Relaxed structures: In7P6Sb

One point defect at a time was put into In7P6Sb: P vacancy (site 1 of 6); P vacancy (site 6 of 6); Sb interstitial. The perfect cell has 28 atoms. Its lattice was held, and the atoms relaxed.

In7P6Sb (P1), relaxed in r2SCAN:
28
Lattice="-7.028 2.1206 -0.0045 0 8.4825 0 1.2698 -4.2412 -12.652" pbc="T T T"
Sb -1.267 0 -12.216
Sb -1.267 4.242 -12.216
In -1.992 -2.12 -10.608
In -1.992 2.121 -10.608
P -4.525 2.121 -10.333
P -4.525 6.362 -10.333
In -5.185 0.001 -9.029
In -5.185 4.242 -9.029
P -0.661 -2.121 -8.438
P -0.661 2.12 -8.438
In -1.311 0 -7.138
In -1.311 4.241 -7.138
P -3.868 0 -6.816
P -3.868 4.242 -6.816
In -4.502 2.121 -5.502
In -4.502 6.362 -5.502
P 0.009 -0.001 -4.937
P 0.009 4.241 -4.937
In -0.636 2.12 -3.626
In -0.636 6.362 -3.626
P -3.187 2.12 -3.305
P -3.187 6.362 -3.305
In -3.861 4.241 -2.023
In -3.861 8.483 -2.023
P -6.336 4.24 -1.424
P -6.336 8.482 -1.424
In -6.818 2.12 -0.039
In -6.818 6.361 -0.039

In7P6Sb (P1), relaxed in PBEsol:
28
Lattice="-6.9915 2.1097 -0.0037 0 8.4387 0 1.2645 -4.2193 -12.5909" pbc="T T T"
Sb -1.259 0 -12.158
Sb -1.259 4.22 -12.158
In -1.981 -2.109 -10.553
In -1.981 2.11 -10.553
P -4.501 2.11 -10.283
P -4.501 6.33 -10.283
In -5.157 0.001 -8.987
In -5.157 4.22 -8.987
P -0.656 -2.11 -8.394
P -0.656 2.109 -8.394
In -1.303 0 -7.101
In -1.303 4.219 -7.101
P -3.848 0.001 -6.785
P -3.848 4.22 -6.785
In -4.478 2.11 -5.478
In -4.478 6.33 -5.478
P 0.01 -0.001 -4.911
P 0.01 4.218 -4.911
In -0.632 2.109 -3.607
In -0.632 6.328 -3.607
P -3.17 2.11 -3.29
P -3.17 6.329 -3.29
In -3.842 4.22 -2.016
In -3.842 8.439 -2.016
P -6.304 4.218 -1.415
P -6.304 8.437 -1.415
In -6.779 2.109 -0.038
In -6.779 6.328 -0.038

A neutral P vacancy (site 1 of 6) in In7P6Sb (P1), 28-atom cell, relaxed in r2SCAN:
27
Lattice="-7.028 2.1206 -0.0045 0 8.4825 0 1.2698 -4.2412 -12.652" pbc="T T T"
In -5.536 -2.042 -12.595
Sb -1.301 -0.024 -12.282
Sb -1.274 4.254 -12.188
In -2.026 -2.1 -10.579
In -1.991 2.096 -10.604
P -4.528 2.182 -10.315
P -4.56 6.54 -10.16
In -5.211 4.303 -9.01
In -5.156 0.245 -8.711
P -0.697 -2.142 -8.394
P -0.73 1.968 -8.379
In -1.28 4.165 -7.15
In -1.579 -0.165 -6.998
P -3.839 4.226 -6.839
In -4.571 1.933 -5.854
In -4.288 6.422 -5.579
P -0.01 -0.031 -4.956
P 0.145 4.279 -4.982
In -0.611 2.138 -3.687
In -0.575 6.351 -3.586
P -3.223 2.054 -3.534
P -3.134 6.351 -3.286
In -3.884 4.158 -2.149
In -3.823 8.506 -2.044
P -6.342 4.254 -1.448
P -6.292 8.533 -1.355
In -6.824 6.37 -0.036

A neutral P vacancy (site 1 of 6) in In7P6Sb (P1), 28-atom cell, relaxed in PBEsol:
27
Lattice="-6.9915 2.1097 -0.0037 0 8.4387 0 1.2645 -4.2193 -12.5909" pbc="T T T"
In -5.498 -2.027 -12.53
Sb -1.294 -0.031 -12.233
Sb -1.266 4.228 -12.129
In -2.027 -2.093 -10.512
In -1.976 2.075 -10.531
P -4.502 2.171 -10.262
P -4.551 6.52 -10.099
In -5.187 4.281 -8.961
In -5.139 0.257 -8.645
P -0.708 -2.127 -8.339
P -0.727 1.925 -8.316
In -1.268 4.131 -7.121
In -1.651 -0.187 -6.929
P -3.813 4.205 -6.804
In -4.55 1.913 -5.846
In -4.238 6.416 -5.572
P 0.168 4.266 -4.968
P -0.009 -0.03 -4.944
In -0.593 2.132 -3.683
In -0.559 6.322 -3.572
P -3.199 2.044 -3.541
P -3.107 6.322 -3.275
In -3.863 4.135 -2.159
In -3.794 8.47 -2.044
P -6.307 4.235 -1.445
P -6.252 8.495 -1.345
In -6.779 6.339 -0.036

A neutral P vacancy (site 6 of 6) in In7P6Sb (P1), 28-atom cell, relaxed in r2SCAN:
27
Lattice="-7.028 2.1206 -0.0045 0 8.4825 0 1.2698 -4.2412 -12.652" pbc="T T T"
Sb -1.311 -0.004 -12.217
Sb -1.292 4.24 -12.122
In -1.996 -2.08 -10.513
In -2.002 2.074 -10.521
P -4.556 2.119 -10.403
P -4.553 6.361 -10.333
In -5.239 4.216 -9.052
In -5.199 0.022 -9.047
P -0.648 -2.013 -8.322
P -0.678 2.004 -8.318
In -1.238 4.246 -7.196
P -3.853 4.286 -6.852
P -3.805 -0.045 -6.825
In -1.121 -0.02 -6.583
In -4.116 2.119 -5.585
In -4.548 6.376 -5.457
P -0.027 4.238 -4.952
In -0.646 1.968 -3.883
In -0.659 6.504 -3.884
P -3.193 6.387 -3.293
P -3.203 2.113 -3.248
In -3.911 4.272 -2.024
In -3.918 8.466 -1.962
P -6.421 4.2 -1.558
P -6.426 8.529 -1.55
In -6.88 6.362 -0.165
In -6.848 2.126 -0.068

A neutral P vacancy (site 6 of 6) in In7P6Sb (P1), 28-atom cell, relaxed in PBEsol:
27
Lattice="-6.9915 2.1097 -0.0037 0 8.4387 0 1.2645 -4.2193 -12.5909" pbc="T T T"
Sb -1.308 -0.005 -12.162
Sb -1.277 4.218 -12.055
In -1.992 2.061 -10.463
In -1.98 -2.067 -10.449
P -4.536 2.108 -10.36
P -4.528 6.328 -10.282
In -5.172 0.023 -9.002
In -5.214 4.193 -9.01
P -0.644 -1.993 -8.264
P -0.675 1.99 -8.27
In -1.235 4.223 -7.152
P -3.773 -0.05 -6.798
P -3.836 4.262 -6.82
In -1.107 -0.006 -6.536
In -4.128 2.1 -5.554
In -4.525 6.343 -5.434
P -0.027 4.216 -4.918
In -0.648 1.94 -3.88
In -0.639 6.492 -3.873
P -3.163 6.359 -3.283
P -3.185 2.098 -3.231
In -3.89 4.253 -2.025
In -3.895 8.42 -1.948
P -6.392 4.174 -1.565
P -6.394 8.485 -1.546
In -6.845 6.325 -0.174
In -6.802 2.116 -0.069

A neutral Sb interstitial in In7P6Sb (P1), 28-atom cell, relaxed in r2SCAN:
29
Lattice="-7.028 2.1206 -0.0045 0 8.4825 0 1.2698 -4.2412 -12.652" pbc="T T T"
Sb -1.042 0.603 -12.537
Sb -1.039 3.685 -12.44
Sb -0.519 -2.085 -11.85
In -2.053 2.045 -10.327
P -4.552 2.159 -10.341
P -4.75 6.29 -10.261
In -2.336 -2.049 -9.874
In -5.64 0.046 -9.365
In -5.224 4.162 -8.931
P -0.657 2.076 -8.257
P -0.753 -2.1 -7.957
P -4.005 0.051 -7.022
In -1.332 4.145 -6.909
In -1.456 0.081 -6.848
P -3.879 4.199 -6.774
In -4.461 6.432 -5.659
In -4.492 2.054 -5.513
P 0.139 4.191 -4.85
P 0.072 0.048 -4.819
In -0.514 6.344 -3.661
In -0.492 2.138 -3.493
P -3.06 6.345 -3.54
P -3.044 2.136 -3.364
In -3.777 4.29 -2.216
In -3.597 8.43 -2.215
P -6.022 8.487 -1.599
P -6.16 4.248 -1.347
In -6.532 1.992 -0.126
In -6.541 6.503 -0.136

A neutral Sb interstitial in In7P6Sb (P1), 28-atom cell, relaxed in PBEsol:
29
Lattice="-6.9915 2.1097 -0.0037 0 8.4387 0 1.2645 -4.2193 -12.5909" pbc="T T T"
Sb -1.041 0.62 -12.479
Sb -1.057 3.656 -12.355
Sb -0.463 -2.07 -11.837
P -4.535 2.146 -10.28
In -2.048 2.006 -10.239
P -4.723 6.26 -10.22
In -2.303 -2.032 -9.872
In -5.614 0.041 -9.326
In -5.179 4.15 -8.881
P -0.636 2.064 -8.196
P -0.75 -2.086 -7.93
P -3.987 0.053 -7.014
In -1.326 4.128 -6.877
In -1.449 0.079 -6.809
P -3.857 4.181 -6.727
In -4.433 6.412 -5.634
In -4.469 2.035 -5.49
P 0.073 0.044 -4.789
P 0.143 4.171 -4.827
In -0.523 6.306 -3.644
In -0.486 2.13 -3.473
P -3.052 6.311 -3.514
P -3.027 2.125 -3.352
In -3.777 4.259 -2.206
In -3.573 8.392 -2.198
P -5.996 8.442 -1.6
P -6.146 4.225 -1.322
In -6.516 1.967 -0.125
In -6.495 6.48 -0.126
